Relaxed structures: Ru

In pure Ru, one Ru atom in 27 was replaced by Co, Pt or Au. All runs used one cell of 27 atoms, in which the atoms and the lattice relaxed.

Co substituting for Ru in Ru (Fm-3m), 1 in 27, relaxed in PBE:
{"group": "Fm-3m", "cell": {"a": 11.4}, "sites": [["Co", "4a", 0, 0, 0], ["Ru", "24e", 0, 0, 0.3332], ["Ru", "32f", 0.1666, 0.1666, 0.3335], ["Ru", "48h", 0, 0.166, 0.166]]}

Co substituting for Ru in Ru (Fm-3m), 1 in 27, relaxed in r2SCAN:
{"group": "Fm-3m", "cell": {"a": 11.322}, "sites": [["Co", "4a", 0, 0, 0], ["Ru", "24e", 0, 0, 0.3333], ["Ru", "32f", 0.1666, 0.1666, 0.3334], ["Ru", "48h", 0, 0.1659, 0.1659]]}

Pt substituting for Ru in Ru (Fm-3m), 1 in 27, relaxed in PBE:
{"group": "Fm-3m", "cell": {"a": 11.446}, "sites": [["Pt", "4a", 0, 0, 0], ["Ru", "24e", 0, 0, 0.3333], ["Ru", "32f", 0.1663, 0.1663, 0.3337], ["Ru", "48h", 0, 0.1685, 0.1685]]}

Pt substituting for Ru in Ru (Fm-3m), 1 in 27, relaxed in r2SCAN:
{"group": "Fm-3m", "cell": {"a": 11.369}, "sites": [["Pt", "4a", 0, 0, 0], ["Ru", "24e", 0, 0, 0.3333], ["Ru", "32f", 0.1663, 0.1663, 0.3337], ["Ru", "48h", 0, 0.1685, 0.1685]]}

Au substituting for Ru in Ru (Fm-3m), 1 in 27, relaxed in PBE:
{"group": "Fm-3m", "cell": {"a": 11.467}, "sites": [["Au", "4a", 0, 0, 0], ["Ru", "24e", 0, 0, 0.333], ["Ru", "32f", 0.1663, 0.1663, 0.3337], ["Ru", "48h", 0, 0.1703, 0.1703]]}
